Relaxed structures: AuCu4Sn

One point defect at a time was put into AuCu4Sn: Sn vacancy; Au-on-Sn antisite; Au vacancy. The perfect cell has 24 atoms. Its lattice was held, and the atoms relaxed.

AuCu4Sn (F-43m), relaxed in vdW-DF2 (VASP):
{"group": "F-43m", "cell": {"a": 7.377}, "sites": [["Au", "4a", 0, 0, 0], ["Cu", "16e", 0.1253, 0.1253, 0.3747], ["Sn", "4d", 0.25, 0.25, 0.75]]}

AuCu4Sn (F-43m), relaxed in r2SCAN+D3(BJ) (our DFT code):
{"group": "F-43m", "cell": {"a": 6.919}, "sites": [["Au", "4a", 0, 0, 0], ["Cu", "16e", 0.1252, 0.1252, 0.3748], ["Sn", "4d", 0.25, 0.25, 0.75]]}

A neutral Sn vacancy in AuCu4Sn (F-43m), 24-atom cell, relaxed in r2SCAN (our DFT code):
{"group": "P-43m", "cell": {"a": 6.973}, "sites": [["Au", "4e", 0.2749, 0.2749, 0.7251], ["Cu", "4e", 0.1241, 0.1241, 0.1241], ["Cu", "12i", 0.124, 0.3741, 0.3741], ["Sn", "3d", 0, 0, 0.5]]}

A neutral Sn vacancy in AuCu4Sn (F-43m), 24-atom cell, relaxed in PBEsol (our DFT code):
{"group": "P-43m", "cell": {"a": 6.939}, "sites": [["Au", "4e", 0.2682, 0.2682, 0.7318], ["Cu", "4e", 0.1246, 0.1246, 0.1246], ["Cu", "12i", 0.1255, 0.3752, 0.3752], ["Sn", "3d", 0, 0, 0.5]]}

A neutral Sn vacancy in AuCu4Sn (F-43m), 24-atom cell, relaxed in vdW-DF2 (VASP):
{"group": "P-43m", "cell": {"a": 7.377}, "sites": [["Au", "4e", 0.295, 0.295, 0.705], ["Cu", "4e", 0.1232, 0.1232, 0.1232], ["Cu", "12i", 0.1235, 0.3732, 0.3732], ["Sn", "3d", 0, 0, 0.5]]}

A neutral Sn vacancy in AuCu4Sn (F-43m), 24-atom cell, relaxed in r2SCAN+D3(BJ) (our DFT code):
{"group": "P-43m", "cell": {"a": 6.919}, "sites": [["Au", "4e", 0.2721, 0.2721, 0.7279], ["Cu", "4e", 0.1243, 0.1243, 0.1243], ["Cu", "12i", 0.1245, 0.3744, 0.3744], ["Sn", "3d", 0, 0, 0.5]]}

A neutral Au-on-Sn antisite in AuCu4Sn (F-43m), 24-atom cell, relaxed in r2SCAN (our DFT code):
{"group": "P-43m", "cell": {"a": 6.973}, "sites": [["Au", "1b", 0.5, 0.5, 0.5], ["Au", "4e", 0.2541, 0.2541, 0.7459], ["Cu", "4e", 0.1251, 0.1251, 0.1251], ["Cu", "12i", 0.127, 0.3762, 0.3762], ["Sn", "3d", 0, 0, 0.5]]}

A neutral Au-on-Sn antisite in AuCu4Sn (F-43m), 24-atom cell, relaxed in PBEsol (our DFT code):
{"group": "P-43m", "cell": {"a": 6.939}, "sites": [["Au", "1b", 0.5, 0.5, 0.5], ["Au", "4e", 0.2539, 0.2539, 0.7461], ["Cu", "4e", 0.1251, 0.1251, 0.1251], ["Cu", "12i", 0.1274, 0.3764, 0.3764], ["Sn", "3d", 0, 0, 0.5]]}

A neutral Au-on-Sn antisite in AuCu4Sn (F-43m), 24-atom cell, relaxed in vdW-DF2 (VASP):
{"group": "P-43m", "cell": {"a": 7.377}, "sites": [["Au", "1b", 0.5, 0.5, 0.5], ["Au", "4e", 0.2559, 0.2559, 0.7441], ["Cu", "4e", 0.1253, 0.1253, 0.1253], ["Cu", "12i", 0.1285, 0.3771, 0.3771], ["Sn", "3d", 0, 0, 0.5]]}

A neutral Au-on-Sn antisite in AuCu4Sn (F-43m), 24-atom cell, relaxed in r2SCAN+D3(BJ) (our DFT code):
{"group": "P-43m", "cell": {"a": 6.919}, "sites": [["Au", "1b", 0.5, 0.5, 0.5], ["Au", "4e", 0.2535, 0.2535, 0.7465], ["Cu", "4e", 0.1251, 0.1251, 0.1251], ["Cu", "12i", 0.1267, 0.376, 0.376], ["Sn", "3d", 0, 0, 0.5]]}

A neutral Au vacancy in AuCu4Sn (F-43m), 24-atom cell, relaxed in r2SCAN (our DFT code):
{"group": "P-43m", "cell": {"a": 6.973}, "sites": [["Au", "3c", 0, 0.5, 0.5], ["Cu", "4e", 0.3757, 0.3757, 0.3757], ["Cu", "12i", 0.1265, 0.1265, 0.3761], ["Sn", "4e", 0.2369, 0.2369, 0.7631]]}

A neutral Au vacancy in AuCu4Sn (F-43m), 24-atom cell, relaxed in PBEsol (our DFT code):
{"group": "P-43m", "cell": {"a": 6.939}, "sites": [["Au", "3c", 0, 0.5, 0.5], ["Cu", "4e", 0.3757, 0.3757, 0.3757], ["Cu", "12i", 0.1267, 0.1267, 0.3764], ["Sn", "4e", 0.2369, 0.2369, 0.7631]]}

A neutral Au vacancy in AuCu4Sn (F-43m), 24-atom cell, relaxed in vdW-DF2 (VASP):
{"group": "P-43m", "cell": {"a": 7.377}, "sites": [["Au", "3c", 0, 0.5, 0.5], ["Cu", "4e", 0.3762, 0.3762, 0.3762], ["Cu", "12i", 0.1271, 0.1271, 0.3758], ["Sn", "4e", 0.2307, 0.2307, 0.7693]]}

A neutral Au vacancy in AuCu4Sn (F-43m), 24-atom cell, relaxed in r2SCAN+D3(BJ) (our DFT code):
{"group": "P-43m", "cell": {"a": 6.919}, "sites": [["Au", "3c", 0, 0.5, 0.5], ["Cu", "4e", 0.3756, 0.3756, 0.3756], ["Cu", "12i", 0.1261, 0.1261, 0.3755], ["Sn", "4e", 0.2374, 0.2374, 0.7626]]}
